Relaxed structures: Al3P2Sb

Biaxial strain was applied to Al3P2Sb in the (001) plane. Positive strain is tensile. Indices refer to the conventional cell of the ordered crystal (I-4m2). The atoms and the rest of the lattice relaxed, so that the only stress is the imposed one.

Al3P2Sb (I-4m2), relaxed in SOGGA (VASP):
{"group": "I-4m2", "cell": {"a": 4.025, "c": 16.99}, "sites": [["Al", "2a", 0, 0, 0], ["Al", "4e", 0, 0, 0.3469], ["P", "4f", 0, 0.5, 0.0763], ["Sb", "2d", 0, 0.5, 0.75]]}

Al3P2Sb (I-4m2), relaxed in LDA (GPAW):
{"group": "I-4m2", "cell": {"a": 4.001, "c": 16.916}, "sites": [["Al", "2a", 0, 0, 0], ["Al", "4e", 0, 0, 0.3462], ["P", "4f", 0, 0.5, 0.0767], ["Sb", "2d", 0, 0.5, 0.75]]}

Al3P2Sb (I-4m2), -2% biaxial strain in the (001) plane, relaxed in r2SCAN (VASP):
{"group": "I-4m2", "cell": {"a": 3.954, "c": 17.425}, "sites": [["Al", "2a", 0, 0, 0], ["Al", "4e", 0, 0, 0.3463], ["P", "4f", 0, 0.5, 0.0768], ["Sb", "2d", 0, 0.5, 0.75]]}

Al3P2Sb (I-4m2), -2% biaxial strain in the (001) plane, relaxed in PBEsol (Quantum ESPRESSO):
{"group": "I-4m2", "cell": {"a": 3.948, "c": 17.38}, "sites": [["Al", "2a", 0, 0, 0], ["Al", "4e", 0, 0, 0.3461], ["P", "4f", 0, 0.5, 0.0769], ["Sb", "2d", 0, 0.5, 0.75]]}

Al3P2Sb (I-4m2), -2% biaxial strain in the (001) plane, relaxed in SOGGA (VASP):
{"group": "I-4m2", "cell": {"a": 3.945, "c": 17.358}, "sites": [["Al", "2a", 0, 0, 0], ["Al", "4e", 0, 0, 0.3465], ["P", "4f", 0, 0.5, 0.0767], ["Sb", "2d", 0, 0.5, 0.75]]}

Al3P2Sb (I-4m2), -2% biaxial strain in the (001) plane, relaxed in LDA (GPAW):
{"group": "I-4m2", "cell": {"a": 3.921, "c": 17.267}, "sites": [["Al", "2a", 0, 0, 0], ["Al", "4e", 0, 0, 0.3458], ["P", "4f", 0, 0.5, 0.077], ["Sb", "2d", 0, 0.5, 0.75]]}

Al3P2Sb (I-4m2), -1% biaxial strain in the (001) plane, relaxed in r2SCAN (VASP):
{"group": "I-4m2", "cell": {"a": 3.995, "c": 17.262}, "sites": [["Al", "2a", 0, 0, 0], ["Al", "4e", 0, 0, 0.3464], ["P", "4f", 0, 0.5, 0.0767], ["Sb", "2d", 0, 0.5, 0.75]]}

Al3P2Sb (I-4m2), -1% biaxial strain in the (001) plane, relaxed in PBEsol (Quantum ESPRESSO):
{"group": "I-4m2", "cell": {"a": 3.988, "c": 17.207}, "sites": [["Al", "2a", 0, 0, 0], ["Al", "4e", 0, 0, 0.3463], ["P", "4f", 0, 0.5, 0.0767], ["Sb", "2d", 0, 0.5, 0.75]]}

Al3P2Sb (I-4m2), -1% biaxial strain in the (001) plane, relaxed in SOGGA (VASP):
{"group": "I-4m2", "cell": {"a": 3.985, "c": 17.177}, "sites": [["Al", "2a", 0, 0, 0], ["Al", "4e", 0, 0, 0.3467], ["P", "4f", 0, 0.5, 0.0765], ["Sb", "2d", 0, 0.5, 0.75]]}

Al3P2Sb (I-4m2), -1% biaxial strain in the (001) plane, relaxed in LDA (GPAW):
{"group": "I-4m2", "cell": {"a": 3.961, "c": 17.093}, "sites": [["Al", "2a", 0, 0, 0], ["Al", "4e", 0, 0, 0.346], ["P", "4f", 0, 0.5, 0.0769], ["Sb", "2d", 0, 0.5, 0.75]]}

Al3P2Sb (I-4m2), +1% biaxial strain in the (001) plane, relaxed in r2SCAN (VASP):
{"group": "I-4m2", "cell": {"a": 4.075, "c": 16.925}, "sites": [["Al", "2a", 0, 0, 0], ["Al", "4e", 0, 0, 0.3467], ["P", "4f", 0, 0.5, 0.0764], ["Sb", "2d", 0, 0.5, 0.75]]}

Al3P2Sb (I-4m2), +1% biaxial strain in the (001) plane, relaxed in PBEsol (Quantum ESPRESSO):
{"group": "I-4m2", "cell": {"a": 4.069, "c": 16.847}, "sites": [["Al", "2a", 0, 0, 0], ["Al", "4e", 0, 0, 0.3467], ["P", "4f", 0, 0.5, 0.0764], ["Sb", "2d", 0, 0.5, 0.75]]}

Al3P2Sb (I-4m2), +1% biaxial strain in the (001) plane, relaxed in SOGGA (VASP):
{"group": "I-4m2", "cell": {"a": 4.065, "c": 16.797}, "sites": [["Al", "2a", 0, 0, 0], ["Al", "4e", 0, 0, 0.3472], ["P", "4f", 0, 0.5, 0.0761], ["Sb", "2d", 0, 0.5, 0.75]]}

Al3P2Sb (I-4m2), +1% biaxial strain in the (001) plane, relaxed in LDA (GPAW):
{"group": "I-4m2", "cell": {"a": 4.041, "c": 16.732}, "sites": [["Al", "2a", 0, 0, 0], ["Al", "4e", 0, 0, 0.3464], ["P", "4f", 0, 0.5, 0.0765], ["Sb", "2d", 0, 0.5, 0.75]]}

Al3P2Sb (I-4m2), +2% biaxial strain in the (001) plane, relaxed in r2SCAN (VASP):
{"group": "I-4m2", "cell": {"a": 4.116, "c": 16.751}, "sites": [["Al", "2a", 0, 0, 0], ["Al", "4e", 0, 0, 0.3469], ["P", "4f", 0, 0.5, 0.0762], ["Sb", "2d", 0, 0.5, 0.75]]}

Al3P2Sb (I-4m2), +2% biaxial strain in the (001) plane, relaxed in PBEsol (Quantum ESPRESSO):
{"group": "I-4m2", "cell": {"a": 4.109, "c": 16.659}, "sites": [["Al", "2a", 0, 0, 0], ["Al", "4e", 0, 0, 0.3469], ["P", "4f", 0, 0.5, 0.0761], ["Sb", "2d", 0, 0.5, 0.75]]}

Al3P2Sb (I-4m2), +2% biaxial strain in the (001) plane, relaxed in SOGGA (VASP):
{"group": "I-4m2", "cell": {"a": 4.106, "c": 16.597}, "sites": [["Al", "2a", 0, 0, 0], ["Al", "4e", 0, 0, 0.3474], ["P", "4f", 0, 0.5, 0.0758], ["Sb", "2d", 0, 0.5, 0.75]]}

Al3P2Sb (I-4m2), +2% biaxial strain in the (001) plane, relaxed in LDA (GPAW):
{"group": "I-4m2", "cell": {"a": 4.081, "c": 16.544}, "sites": [["Al", "2a", 0, 0, 0], ["Al", "4e", 0, 0, 0.3466], ["P", "4f", 0, 0.5, 0.0763], ["Sb", "2d", 0, 0.5, 0.75]]}

Al3P2Sb (I-4m2), +2% biaxial strain in the (001) plane, other dimensions held, relaxed in r2SCAN (VASP):
{"group": "I-4m2", "cell": {"a": 4.116, "c": 17.095}, "sites": [["Al", "2a", 0, 0, 0], ["Al", "4e", 0, 0, 0.3465], ["P", "4f", 0, 0.5, 0.0764], ["Sb", "2d", 0, 0.5, 0.75]]}

Al3P2Sb (I-4m2), +2% biaxial strain in the (001) plane, other dimensions held, relaxed in PBEsol (Quantum ESPRESSO):
{"group": "I-4m2", "cell": {"a": 4.109, "c": 17.03}, "sites": [["Al", "2a", 0, 0, 0], ["Al", "4e", 0, 0, 0.3464], ["P", "4f", 0, 0.5, 0.0764], ["Sb", "2d", 0, 0.5, 0.75]]}

Al3P2Sb (I-4m2), +2% biaxial strain in the (001) plane, other dimensions held, relaxed in SOGGA (VASP):
{"group": "I-4m2", "cell": {"a": 4.106, "c": 16.99}, "sites": [["Al", "2a", 0, 0, 0], ["Al", "4e", 0, 0, 0.3469], ["P", "4f", 0, 0.5, 0.0762], ["Sb", "2d", 0, 0.5, 0.75]]}

Al3P2Sb (I-4m2), +2% biaxial strain in the (001) plane, other dimensions held, relaxed in LDA (GPAW):
{"group": "I-4m2", "cell": {"a": 4.081, "c": 16.915}, "sites": [["Al", "2a", 0, 0, 0], ["Al", "4e", 0, 0, 0.3461], ["P", "4f", 0, 0.5, 0.0766], ["Sb", "2d", 0, 0.5, 0.75]]}
